Tetragonal YTiPt from first principles

This crystal was derived from YScPt (P4/nmm) by replacing Sc by Ti.

Our DFT code relaxed the cell in r2SCAN, with our DFT code's soft PAW datasets, plane waves to 500 eV, Gaussian smearing of 0.1 eV. A copy was also relaxed with the hybrid HSE06 (our DFT code).

Computing times, on virtual CPUs of a shared AMD EPYC server
Method | k-points | One run
r2SCAN (our DFT code) | 8×8×5 | 36 s on 1 CPU
rSCAN (VASP) | 8×8×5 | not given
rMS-RPBEl (VASP) | 8×8×5 | not given
HSE06 (our DFT code) | 7×7×4 | 42 s on 4 CPUs
PBEsol+DMFT (w2dynamics) | 8×8×6 | not given
One run is the wall time to compute the 6-atom cell from scratch, at fixed geometry with those k-points, plus any analysis of its bands, orbitals and charges, which differs between methods. DMFT's k-points and times are for primitive cells, which can have fewer atoms, and one run covers its bands and all the iterations of its loop.

The plasma energy is the unscreened one, from the bands' slopes on the Fermi surface, which was sampled on a fine grid of its own, and not on the k-mesh. It is not the plasmon's energy, which is shifted by transitions between bands. Among metals that have been measured, Drude fits to optical data mostly come within 10% of such values for simple and noble metals. They are up to about 40% lower for transition metals and their compounds, and lower still for strongly correlated ones. The mean over directions is a root mean square. Spin-orbit coupling can matter with Pt: in tests on metals with 5d elements, it lowered the plasma energy by 5% typically and 17% at most. The resistivity is only the part that phonons cause in a perfect, ordered crystal, by the Boltzmann equation with harmonic phonons and no thermal expansion. In tests, half of 74 compounds measured 1.1 to 2 times r2SCAN's value, or 1.2 to 2.1 times PBEsol's, in part from their defects. A quarter measured more, carbides often several times as much, and a few about a third less than was computed. Spin-orbit coupling is left out, and can matter with Pt: in tests with Ta, W, Re, Ir and Pt, leaving it out put the resistivity 4 to 36% low. The mean over directions is the inverse of the mean conductivity, and is near a polycrystal's value. HSE06 tends to make a metal's bands too wide and its moments too large, so a GGA is often nearer to measurement.

The crystal is tetragonal (P4/nmm). Its primitive cell in fractional coordinates:
a, b, c = 4.426, 4.426, 6.597 Å; α, β, γ = 90°, 90°, 90°
Ti 0 0 0
Ti 0.5 0.5 0
Y 0.5 0 0.3625
Y 0 0.5 0.6375
Pt 0.5 0 0.8007
Pt 0 0.5 0.1993

At 0 K, r2SCAN finds no imaginary vibration in a supercell of 108 atoms, though the machine-learned potential PET-OMat-S finds a vibration that is very soft or unstable.

Formation energy (eV/atom): r2SCAN gives −0.936, HSE06 gives −0.967
Volume per atom (Å³): r2SCAN gives 21.54, HSE06 gives 21.48
Resistivity from phonons at 300 K (mean over directions), in μΩ cm: r2SCAN gives 47.6
Drude plasma energy (mean over directions), in eV: r2SCAN gives 3.37

It has no band gap in r2SCAN. It has none in HSE06 either. Dynamical mean-field theory (PBEsol+DMFT in w2dynamics; U = 3.7 eV and J = 0.57 eV on Ti d) describes the paramagnet at 600 K. Such results depend on U and J. The paramagnet is a Fermi liquid. It has a mass enhancement of 1.1 and no large unscreened d moment.